Relaxed structures: MoSn5

One point defect at a time was put into MoSn5: Mo vacancy; Sn-on-Mo antisite; Mo-on-Sn antisite (9-fold site). The perfect cell has 24 atoms. Its lattice was held, and the atoms relaxed.

MoSn5 (I4/mcm), relaxed in PBEsol:
{"group": "I4/mcm", "cell": {"a": 7.115, "c": 11.022}, "sites": [["Mo", "4a", 0, 0, 0.25], ["Sn", "4c", 0, 0, 0], ["Sn", "16l", 0.149, 0.351, 0.3557]]}

MoSn5 (I4/mcm), relaxed in r2SCAN+D3(BJ):
{"group": "I4/mcm", "cell": {"a": 7.132, "c": 11.005}, "sites": [["Mo", "4a", 0, 0, 0.25], ["Sn", "4c", 0, 0, 0], ["Sn", "16l", 0.1482, 0.3518, 0.3561]]}

A neutral Mo vacancy in MoSn5 (I4/mcm), 24-atom cell, relaxed in r2SCAN:
{"group": "P422", "cell": {"a": 7.181, "c": 11.051}, "sites": [["Mo", "1b", 0, 0, 0.5], ["Mo", "1c", 0.5, 0.5, 0], ["Mo", "1d", 0.5, 0.5, 0.5], ["Sn", "2g", 0, 0, 0.2352], ["Sn", "2h", 0.5, 0.5, 0.2512], ["Sn", "8p", 0.1489, 0.3491, 0.397], ["Sn", "8p", 0.1494, 0.3516, 0.1088]]}

A neutral Mo vacancy in MoSn5 (I4/mcm), 24-atom cell, relaxed in PBEsol:
{"group": "P422", "cell": {"a": 7.115, "c": 11.022}, "sites": [["Mo", "1b", 0, 0, 0.5], ["Mo", "1c", 0.5, 0.5, 0], ["Mo", "1d", 0.5, 0.5, 0.5], ["Sn", "2g", 0, 0, 0.2373], ["Sn", "2h", 0.5, 0.5, 0.2513], ["Sn", "8p", 0.1494, 0.3486, 0.3963], ["Sn", "8p", 0.1503, 0.3502, 0.1084]]}

A neutral Mo vacancy in MoSn5 (I4/mcm), 24-atom cell, relaxed in r2SCAN+D3(BJ):
{"group": "P422", "cell": {"a": 7.132, "c": 11.005}, "sites": [["Mo", "1b", 0, 0, 0.5], ["Mo", "1c", 0.5, 0.5, 0], ["Mo", "1d", 0.5, 0.5, 0.5], ["Sn", "2g", 0, 0, 0.2349], ["Sn", "2h", 0.5, 0.5, 0.2512], ["Sn", "8p", 0.1488, 0.3492, 0.3966], ["Sn", "8p", 0.1488, 0.3511, 0.1092]]}

A neutral Sn-on-Mo antisite in MoSn5 (I4/mcm), 24-atom cell, relaxed in r2SCAN:
{"group": "P422", "cell": {"a": 7.181, "c": 11.051}, "sites": [["Mo", "1b", 0, 0, 0.5], ["Mo", "1c", 0.5, 0.5, 0], ["Mo", "1d", 0.5, 0.5, 0.5], ["Sn", "1a", 0, 0, 0], ["Sn", "2g", 0, 0, 0.257], ["Sn", "2h", 0.5, 0.5, 0.254], ["Sn", "8p", 0.1507, 0.3532, 0.3972], ["Sn", "8p", 0.1572, 0.3668, 0.1156]]}

A neutral Sn-on-Mo antisite in MoSn5 (I4/mcm), 24-atom cell, relaxed in PBEsol:
{"group": "P422", "cell": {"a": 7.115, "c": 11.022}, "sites": [["Mo", "1b", 0, 0, 0.5], ["Mo", "1c", 0.5, 0.5, 0], ["Mo", "1d", 0.5, 0.5, 0.5], ["Sn", "1a", 0, 0, 0], ["Sn", "2g", 0, 0, 0.2571], ["Sn", "2h", 0.5, 0.5, 0.2543], ["Sn", "8p", 0.1511, 0.3525, 0.3966], ["Sn", "8p", 0.1581, 0.3658, 0.1155]]}

A neutral Sn-on-Mo antisite in MoSn5 (I4/mcm), 24-atom cell, relaxed in r2SCAN+D3(BJ):
{"group": "P422", "cell": {"a": 7.132, "c": 11.005}, "sites": [["Mo", "1b", 0, 0, 0.5], ["Mo", "1c", 0.5, 0.5, 0], ["Mo", "1d", 0.5, 0.5, 0.5], ["Sn", "1a", 0, 0, 0], ["Sn", "2g", 0, 0, 0.2566], ["Sn", "2h", 0.5, 0.5, 0.254], ["Sn", "8p", 0.1506, 0.3532, 0.3968], ["Sn", "8p", 0.1568, 0.3665, 0.1158]]}

A neutral Mo-on-Sn antisite (9-fold site) in MoSn5 (I4/mcm), 24-atom cell, relaxed in r2SCAN:
24
Lattice="-7.1808 0 0 0 -7.1808 0 0 0 11.0507" pbc="T T T"
Sn -3.8 -3.431 0.031
Sn -7.021 -0.21 0.031
Sn -0.885 -4.475 1.403
Sn -4.609 -6.071 1.55
Sn -2.481 -1.018 1.55
Mo -6.003 -2.412 1.815
Mo -3.664 -3.463 2.759
Mo -7.054 -0.073 2.759
Sn -2.429 -6.02 3.801
Sn -6.092 -4.626 3.826
Sn -1.036 -2.502 3.826
Sn -4.606 -1.016 4.005
Sn -3.609 -3.612 5.525
Sn -0.022 -0.019 5.525
Sn -2.59 -6.18 7.072
Sn -6.151 -4.657 7.132
Sn -1.067 -2.561 7.132
Sn -4.745 -1.155 7.209
Mo -3.623 -3.624 8.295
Mo -0.033 -0.033 8.295
Sn -4.667 -6.106 9.446
Sn -1.207 -4.798 9.445
Sn -2.515 -1.077 9.446
Sn -6.259 -2.669 9.68

A neutral Mo-on-Sn antisite (9-fold site) in MoSn5 (I4/mcm), 24-atom cell, relaxed in PBEsol:
24
Lattice="-7.115 0 0 0 -7.115 0 0 0 11.0221" pbc="T T T"
Sn -3.755 -3.4 0.031
Sn -6.957 -0.198 0.031
Sn -0.868 -4.425 1.384
Sn -4.568 -6.002 1.542
Sn -2.445 -1.011 1.542
Mo -5.936 -2.379 1.822
Mo -3.63 -3.42 2.755
Mo -6.978 -0.072 2.755
Sn -2.378 -5.935 3.78
Sn -6.034 -4.589 3.829
Sn -1.031 -2.477 3.829
Sn -4.55 -0.993 4
Sn -3.581 -3.577 5.512
Sn -0.019 -0.023 5.512
Sn -2.574 -6.132 7.034
Sn -6.096 -4.628 7.11
Sn -1.07 -2.539 7.11
Sn -4.72 -1.163 7.196
Mo -3.6 -3.597 8.275
Mo -0.039 -0.042 8.275
Sn -4.632 -6.049 9.425
Sn -1.217 -4.775 9.417
Sn -2.492 -1.074 9.425
Sn -6.21 -2.653 9.651

A neutral Mo-on-Sn antisite (9-fold site) in MoSn5 (I4/mcm), 24-atom cell, relaxed in r2SCAN+D3(BJ):
24
Lattice="-7.1318 0 0 0 -7.1318 0 0 0 11.0047" pbc="T T T"
Sn -3.767 -3.41 0.029
Sn -6.976 -0.202 0.029
Sn -0.885 -4.451 1.401
Sn -4.579 -6.031 1.538
Sn -2.466 -1.013 1.538
Mo -5.961 -2.395 1.789
Mo -3.623 -3.451 2.749
Mo -7.017 -0.058 2.749
Sn -2.422 -5.988 3.798
Sn -6.053 -4.592 3.818
Sn -1.026 -2.487 3.818
Sn -4.578 -1.012 3.99
Sn -3.585 -3.586 5.501
Sn -0.02 -0.019 5.501
Sn -2.571 -6.136 7.038
Sn -6.109 -4.624 7.097
Sn -1.058 -2.543 7.097
Sn -4.71 -1.144 7.172
Mo -3.599 -3.598 8.259
Mo -0.032 -0.033 8.259
Sn -4.634 -6.065 9.412
Sn -1.198 -4.764 9.414
Sn -2.499 -1.068 9.412
Sn -6.216 -2.651 9.645
